Relaxed structures: HfTiN2

One point defect at a time was put into HfTiN2: Hf-on-Ti antisite; Hf vacancy; N interstitial. The perfect cell has 32 atoms. Its lattice was held, and the atoms relaxed.

A neutral Hf-on-Ti antisite in HfTiN2 (P63/mmc), 32-atom cell, relaxed in r2SCAN:
{"group": "P-6m2", "cell": {"a": 6.189, "c": 10.311}, "sites": [["Hf", "1e", "2/3", "1/3", 0], ["Hf", "2g", 0, 0, 0.2494], ["Hf", "6n", 0.0015, 0.5007, 0.2526], ["N", "2h", "1/3", "2/3", 0.1283], ["N", "2i", "2/3", "1/3", 0.3742], ["N", "6n", 0.1663, 0.3327, 0.3742], ["N", "6n", 0.3321, 0.166, 0.1294], ["Ti", "1d", "1/3", "2/3", 0.5], ["Ti", "3j", 0.1684, 0.3367, 0], ["Ti", "3k", 0.3327, 0.1664, 0.5]]}

A neutral Hf-on-Ti antisite in HfTiN2 (P63/mmc), 32-atom cell, relaxed in PBEsol:
{"group": "P-6m2", "cell": {"a": 6.143, "c": 10.238}, "sites": [["Hf", "1e", "2/3", "1/3", 0], ["Hf", "2g", 0, 0, 0.2507], ["Hf", "6n", 0.0014, 0.5007, 0.2523], ["N", "2h", "1/3", "2/3", 0.126], ["N", "2i", "2/3", "1/3", 0.3762], ["N", "6n", 0.1667, 0.3333, 0.3763], ["N", "6n", 0.3303, 0.1651, 0.1274], ["Ti", "1d", "1/3", "2/3", 0.5], ["Ti", "3j", 0.1676, 0.3351, 0], ["Ti", "3k", 0.3332, 0.1666, 0.5]]}

A neutral Hf vacancy in HfTiN2 (P63/mmc), 32-atom cell, relaxed in r2SCAN:
{"group": "P-3m1", "cell": {"a": 6.189, "c": 10.311}, "sites": [["Hf", "1b", 0, 0, 0.5], ["Hf", "3e", 0, 0.5, 0], ["Hf", "3f", 0, 0.5, 0.5], ["N", "2d", "1/3", "2/3", 0.1231], ["N", "2d", "1/3", "2/3", 0.3753], ["N", "6i", 0.1668, 0.3337, 0.623], ["N", "6i", 0.1735, 0.347, 0.8707], ["Ti", "2d", "1/3", "2/3", 0.7484], ["Ti", "6i", 0.1601, 0.3203, 0.2453]]}

A neutral Hf vacancy in HfTiN2 (P63/mmc), 32-atom cell, relaxed in PBEsol:
{"group": "P-3m1", "cell": {"a": 6.143, "c": 10.238}, "sites": [["Hf", "1b", 0, 0, 0.5], ["Hf", "3e", 0, 0.5, 0], ["Hf", "3f", 0, 0.5, 0.5], ["N", "2d", "1/3", "2/3", 0.1251], ["N", "2d", "1/3", "2/3", 0.373], ["N", "6i", 0.1666, 0.3332, 0.625], ["N", "6i", 0.1721, 0.3441, 0.8703], ["Ti", "2d", "1/3", "2/3", 0.7475], ["Ti", "6i", 0.162, 0.3239, 0.2458]]}

A neutral N interstitial in HfTiN2 (P63/mmc), 32-atom cell, relaxed in r2SCAN:
33
Lattice="6.1886 0 0 -3.0943 5.3595 0 0 0 10.3111" pbc="T T T"
Hf 3.061 0.049 0.009
Hf 6.153 0.049 0.009
Hf 4.607 2.728 -0.001
N 1.513 0.932 1.261
N 4.607 0.953 1.268
N -0.041 3.644 1.268
N 3.067 3.644 1.268
Ti 0.089 1.91 2.48
Ti 2.936 1.91 2.48
Ti -1.581 4.46 2.61
Ti 1.513 4.536 2.613
N 3.926 0.856 3.779
N 5.288 0.856 3.779
N 1.513 0.844 3.926
N -0.029 3.548 3.909
N 3.055 3.548 3.909
Hf 4.607 2.511 5.079
Hf 1.513 2.603 5.151
Hf -0.102 5.231 5.332
Hf 3.128 5.231 5.332
N -0.03 1.744 6.457
N 3.056 1.744 6.457
N -1.581 4.272 6.508
N 1.513 4.384 6.47
Ti 4.607 0.883 7.743
Ti 1.513 0.884 7.773
Ti -0.029 3.527 7.751
Ti 3.054 3.527 7.751
N -0.038 1.811 9.042
N 3.064 1.811 9.042
N 1.513 4.496 9.047
N -1.581 4.494 9.059
Hf 1.513 2.737 10.299

A neutral N interstitial in HfTiN2 (P63/mmc), 32-atom cell, relaxed in PBEsol:
33
Lattice="6.1432 0 0 -3.0716 5.3202 0 0 0 10.2377" pbc="T T T"
Hf 3.04 0.05 0.009
Hf 6.106 0.05 0.009
N 1.502 0.923 1.266
N 4.573 0.953 1.285
N -0.04 3.62 1.274
N 3.044 3.62 1.274
Ti 0.088 1.89 2.454
Ti 2.915 1.89 2.454
Ti -1.57 4.438 2.59
Ti 1.502 4.504 2.594
N 3.898 0.848 3.746
N 5.249 0.848 3.746
N 1.502 0.839 3.874
N -0.029 3.523 3.859
N 3.033 3.523 3.859
Hf 4.573 2.498 5.054
Hf 1.502 2.588 5.114
Hf -0.101 5.19 5.296
Hf 3.105 5.19 5.296
N -0.028 1.73 6.431
N 3.032 1.73 6.431
N -1.57 4.238 6.488
N 1.502 4.348 6.451
Ti 1.502 0.873 7.716
Ti 4.573 0.875 7.688
Ti -0.026 3.501 7.698
Ti 3.029 3.501 7.698
N -0.038 1.795 8.958
N 3.042 1.795 8.958
N -1.57 4.462 8.973
N 1.502 4.463 8.963
Hf 1.502 2.716 10.225
Hf 4.573 2.71 10.236
